Relaxed structures: CsCdF3

A uniaxial stress strained CsCdF3 along [001]. Positive strain is tensile. The atoms and the rest of the lattice relaxed, so that the only stress is the imposed one.

CsCdF3 (Pm-3m), relaxed in PBEsol+D3(BJ) (VASP):
{"group": "Pm-3m", "cell": {"a": 4.439}, "sites": [["Cd", "1b", 0.5, 0.5, 0.5], ["Cs", "1a", 0, 0, 0], ["F", "3c", 0, 0.5, 0.5]]}

CsCdF3 (Pm-3m), relaxed in PBE+D3 (SIESTA):
{"group": "Pm-3m", "cell": {"a": 4.536}, "sites": [["Cd", "1b", 0.5, 0.5, 0.5], ["Cs", "1a", 0, 0, 0], ["F", "3c", 0, 0.5, 0.5]]}

CsCdF3 (Pm-3m), +1.2% uniaxial strain along [001], relaxed in r2SCAN (VASP):
{"group": "P4/mmm", "cell": {"a": 4.475, "c": 4.541}, "sites": [["Cd", "1d", 0.5, 0.5, 0.5], ["Cs", "1a", 0, 0, 0], ["F", "1c", 0.5, 0.5, 0], ["F", "2e", 0, 0.5, 0.5]]}

CsCdF3 (Pm-3m), +1.2% uniaxial strain along [001], relaxed in PBE (ABINIT):
{"group": "P4/mmm", "cell": {"a": 4.542, "c": 4.611}, "sites": [["Cd", "1d", 0.5, 0.5, 0.5], ["Cs", "1a", 0, 0, 0], ["F", "1c", 0.5, 0.5, 0], ["F", "2e", 0, 0.5, 0.5]]}

CsCdF3 (Pm-3m), +1.2% uniaxial strain along [001], relaxed in PBE+D3 (SIESTA):
{"group": "P4/mmm", "cell": {"a": 4.522, "c": 4.591}, "sites": [["Cd", "1d", 0.5, 0.5, 0.5], ["Cs", "1a", 0, 0, 0], ["F", "1c", 0.5, 0.5, 0], ["F", "2e", 0, 0.5, 0.5]]}

CsCdF3 (Pm-3m), +2.4% uniaxial strain along [001], relaxed in r2SCAN (VASP):
{"group": "P4/mmm", "cell": {"a": 4.462, "c": 4.595}, "sites": [["Cd", "1d", 0.5, 0.5, 0.5], ["Cs", "1a", 0, 0, 0], ["F", "1c", 0.5, 0.5, 0], ["F", "2e", 0, 0.5, 0.5]]}

CsCdF3 (Pm-3m), +2.4% uniaxial strain along [001], relaxed in PBE (ABINIT):
{"group": "P4/mmm", "cell": {"a": 4.528, "c": 4.666}, "sites": [["Cd", "1d", 0.5, 0.5, 0.5], ["Cs", "1a", 0, 0, 0], ["F", "1c", 0.5, 0.5, 0], ["F", "2e", 0, 0.5, 0.5]]}

CsCdF3 (Pm-3m), +2.4% uniaxial strain along [001], relaxed in PBE+D3 (SIESTA):
{"group": "P4/mmm", "cell": {"a": 4.509, "c": 4.645}, "sites": [["Cd", "1d", 0.5, 0.5, 0.5], ["Cs", "1a", 0, 0, 0], ["F", "1c", 0.5, 0.5, 0], ["F", "2e", 0, 0.5, 0.5]]}

CsCdF3 (Pm-3m), +3.6% uniaxial strain along [001], relaxed in r2SCAN (VASP):
{"group": "P4/mmm", "cell": {"a": 4.45, "c": 4.649}, "sites": [["Cd", "1d", 0.5, 0.5, 0.5], ["Cs", "1a", 0, 0, 0], ["F", "1c", 0.5, 0.5, 0], ["F", "2e", 0, 0.5, 0.5]]}

CsCdF3 (Pm-3m), +3.6% uniaxial strain along [001], relaxed in PBE (ABINIT):
{"group": "P4/mmm", "cell": {"a": 4.515, "c": 4.721}, "sites": [["Cd", "1d", 0.5, 0.5, 0.5], ["Cs", "1a", 0, 0, 0], ["F", "1c", 0.5, 0.5, 0], ["F", "2e", 0, 0.5, 0.5]]}

CsCdF3 (Pm-3m), +3.6% uniaxial strain along [001], relaxed in PBEsol+D3(BJ) (VASP):
{"group": "P4/mmm", "cell": {"a": 4.403, "c": 4.599}, "sites": [["Cd", "1d", 0.5, 0.5, 0.5], ["Cs", "1a", 0, 0, 0], ["F", "1c", 0.5, 0.5, 0], ["F", "2e", 0, 0.5, 0.5]]}

CsCdF3 (Pm-3m), +3.6% uniaxial strain along [001], relaxed in PBE+D3 (SIESTA):
{"group": "P4/mmm", "cell": {"a": 4.498, "c": 4.7}, "sites": [["Cd", "1d", 0.5, 0.5, 0.5], ["Cs", "1a", 0, 0, 0], ["F", "1c", 0.5, 0.5, 0], ["F", "2e", 0, 0.5, 0.5]]}

CsCdF3 (Pm-3m), +3.6% uniaxial strain along [001], other dimensions held, relaxed in r2SCAN (VASP):
{"group": "P4/mmm", "cell": {"a": 4.488, "c": 4.649}, "sites": [["Cd", "1d", 0.5, 0.5, 0.5], ["Cs", "1a", 0, 0, 0], ["F", "1c", 0.5, 0.5, 0], ["F", "2e", 0, 0.5, 0.5]]}

CsCdF3 (Pm-3m), +3.6% uniaxial strain along [001], other dimensions held, relaxed in PBE (ABINIT):
{"group": "P4/mmm", "cell": {"a": 4.557, "c": 4.721}, "sites": [["Cd", "1d", 0.5, 0.5, 0.5], ["Cs", "1a", 0, 0, 0], ["F", "1c", 0.5, 0.5, 0], ["F", "2e", 0, 0.5, 0.5]]}

CsCdF3 (Pm-3m), +3.6% uniaxial strain along [001], other dimensions held, relaxed in PBE+D3 (SIESTA):
{"group": "P4/mmm", "cell": {"a": 4.536, "c": 4.7}, "sites": [["Cd", "1d", 0.5, 0.5, 0.5], ["Cs", "1a", 0, 0, 0], ["F", "1c", 0.5, 0.5, 0], ["F", "2e", 0, 0.5, 0.5]]}
